Relaxed structures: Hg2SeTe

In Hg2SeTe, every Hg atom was replaced by Mg, Zn or Cd. Each began in the structure of Hg2SeTe, and the atoms and the lattice relaxed within its symmetry.

Hg2SeTe (R3m), relaxed in LDA (CP2K):
{"group": "R3m", "cell": {"a": 4.443, "c": 21.763}, "sites": [["Hg", "3a", 0, 0, 0.0052], ["Hg", "3a", 0, 0, 0.4951], ["Se", "3a", 0, 0, 0.1258], ["Te", "3a", 0, 0, 0.6239]]}

Mg2SeTe (R3m), relaxed in PBEsol (VASP):
{"group": "R3m", "cell": {"a": 4.37, "c": 21.481}, "sites": [["Mg", "3a", 0, 0, 0.5062], ["Mg", "3a", 0, 0, 0.9934], ["Se", "3a", 0, 0, 0.8737], ["Te", "3a", 0, 0, 0.3766]]}

Mg2SeTe (R3m), relaxed in LDA (CP2K):
{"group": "R3m", "cell": {"a": 4.359, "c": 21.398}, "sites": [["Mg", "3a", 0, 0, 0.5064], ["Mg", "3a", 0, 0, 0.9935], ["Se", "3a", 0, 0, 0.8739], ["Te", "3a", 0, 0, 0.3763]]}

Zn2SeTe (R3m), relaxed in LDA (CP2K):
{"group": "R3m", "cell": {"a": 4.112, "c": 20.124}, "sites": [["Se", "3a", 0, 0, 0.1255], ["Te", "3a", 0, 0, 0.6243], ["Zn", "3a", 0, 0, 0.0054], ["Zn", "3a", 0, 0, 0.4947]]}

Cd2SeTe (R3m), held on the lattice of Hg2SeTe, relaxed in PBEsol (VASP):
{"group": "R3m", "cell": {"a": 4.481, "c": 21.921}, "sites": [["Cd", "3a", 0, 0, 0.5049], ["Cd", "3a", 0, 0, 0.995], ["Se", "3a", 0, 0, 0.8741], ["Te", "3a", 0, 0, 0.376]]}

Cd2SeTe (R3m), held on the lattice of Hg2SeTe, relaxed in LDA (CP2K):
{"group": "R3m", "cell": {"a": 4.442, "c": 21.765}, "sites": [["Cd", "3a", 0, 0, 0.5051], ["Cd", "3a", 0, 0, 0.9947], ["Se", "3a", 0, 0, 0.8741], ["Te", "3a", 0, 0, 0.3761]]}
